Relaxed structures: Sn2SSe

In Sn2SSe, one Se atom in 7 was replaced by Br or Sb. All runs used one cell of 28 atoms, in which the atoms and the lattice relaxed.

Br substituting for Se in Sn2SSe (R-3m), 1 in 7, relaxed in PBE (VASP):
{"group": "R-3", "cell": {"a": 11.242, "c": 20.851}, "sites": [["Br", "3a", 0, 0, 0], ["S", "3b", 0, 0, 0.5], ["S", "18f", 0.0423, 0.2416, 0.1679], ["Se", "18f", 0.0492, 0.2373, 0.668], ["Sn", "6c", 0, 0, 0.2485], ["Sn", "18f", 0.0444, 0.2353, 0.4199], ["Sn", "18f", 0.0542, 0.2536, 0.9106]]}

Sb substituting for Se in Sn2SSe (R-3m), 1 in 7, relaxed in PBE (VASP):
{"group": "R-3", "cell": {"a": 11.198, "c": 20.735}, "sites": [["S", "3b", 0, 0, 0.5], ["S", "18f", 0.0623, 0.2334, 0.1662], ["Sb", "3a", 0, 0, 0], ["Se", "18f", 0.0409, 0.2375, 0.6629], ["Sn", "6c", 0, 0, 0.2427], ["Sn", "18f", 0.0429, 0.2361, 0.9128], ["Sn", "18f", 0.0497, 0.2375, 0.4187]]}
